Relaxed structures: AlB3N3P

Films of AlB3N3P with (010) faces were cut to different thicknesses. Each has the bulk's composition, and bare surfaces. Indices refer to the conventional cell of the ordered crystal (Cm). The in-plane lattice was held at the bulk's, and all atoms relaxed.

The (010) surface of AlB3N3P (Cm), 4.2 Å film, relaxed in PBEsol (VASP):
24
Lattice="11.6512 0.0005 0 -0.4456 4.8638 0 0 0 15.7876" pbc="T T F"
P 8.263 3.515 6.154
N 10.504 0.636 6.502
Al 4.646 4.289 6.488
N 4.761 1.284 6.6
N 2.755 4.245 6.594
B 9.093 0.478 6.749
B 3.385 0.809 6.738
B 10.078 4.073 6.754
N 8.467 1.238 7.894
P 2.093 1.734 7.894
Al 11.251 1.659 7.894
B 5.079 2.008 7.894
B 8.127 2.617 7.894
N 5.38 3.4 7.894
N 10.787 3.455 7.894
B 2.525 3.605 7.894
B 9.093 0.478 9.038
B 3.385 0.809 9.049
B 10.078 4.073 9.034
N 4.761 1.284 9.187
N 2.755 4.245 9.193
N 10.504 0.636 9.286
Al 4.646 4.289 9.3
P 8.263 3.515 9.634

The (010) surface of AlB3N3P (Cm), 5.6 Å film, relaxed in PBEsol (VASP):
32
Lattice="11.6512 0.0005 0 -0.4456 4.8638 0 0 0 17.1814" pbc="T T F"
N 10.15 0.718 6.177
P 7.403 3.855 6.179
B 10.22 4.369 6.511
N 3.15 4.015 6.635
B 8.769 0.672 6.748
Al 5.083 4.1 6.823
B 3.674 0.537 6.938
N 5.037 1.006 7.24
Al 11.364 1.76 7.327
N 10.902 3.57 7.368
P 2.174 1.534 7.688
B 7.889 2.888 7.845
N 8.455 1.589 7.875
B 3.072 3.34 7.998
B 5.089 1.785 8.426
N 4.69 3.179 8.411
N 10.738 0.747 8.771
B 10.692 4.218 8.756
B 9.12 0.908 9.184
B 2.287 0.456 9.337
N 2.407 4.021 9.307
P 7.777 3.966 9.493
N 5.299 1.137 9.813
N 10.64 3.438 9.942
Al 5.316 4.192 9.855
B 9.277 2.969 10.243
Al 11.131 1.669 10.358
B 2.72 3.104 10.434
N 9.198 1.583 10.546
B 4.618 1.936 10.671
P 1.801 1.423 11.003
N 4.102 3.149 11.004

The (010) surface of AlB3N3P (Cm), 7.0 Å film, relaxed in PBEsol (VASP):
40
Lattice="11.6512 0.0005 0 -0.4456 4.8638 0 0 0 18.5753" pbc="T T F"
P 7.458 3.853 6.092
Al 4.892 4.118 6.441
N 10.312 0.585 6.539
N 2.914 4.052 6.499
B 3.522 0.572 6.727
N 4.909 1.051 6.795
B 8.848 0.567 6.851
B 10.337 4.284 7.019
P 2.139 1.585 7.696
Al 11.4 1.698 7.744
B 7.981 2.864 7.723
N 8.506 1.55 7.915
B 3.051 3.402 7.918
B 5.102 1.805 8.029
N 4.634 3.186 7.998
N 10.892 3.507 7.991
B 2.449 0.498 9.288
N 10.701 0.789 9.288
B 8.977 0.942 9.288
N 5.507 1.209 9.288
P 7.731 3.916 9.288
N 2.585 4.091 9.288
B 10.693 4.218 9.288
Al 5.369 4.267 9.288
B 5.102 1.805 10.546
N 4.634 3.186 10.578
N 10.892 3.507 10.584
N 8.506 1.55 10.661
B 3.051 3.402 10.657
Al 11.4 1.698 10.832
P 2.139 1.585 10.879
B 7.981 2.864 10.852
B 10.337 4.284 11.557
B 8.848 0.567 11.725
B 3.522 0.572 11.848
N 4.909 1.051 11.78
N 10.312 0.585 12.036
N 2.914 4.052 12.076
Al 4.892 4.118 12.135
P 7.458 3.853 12.483
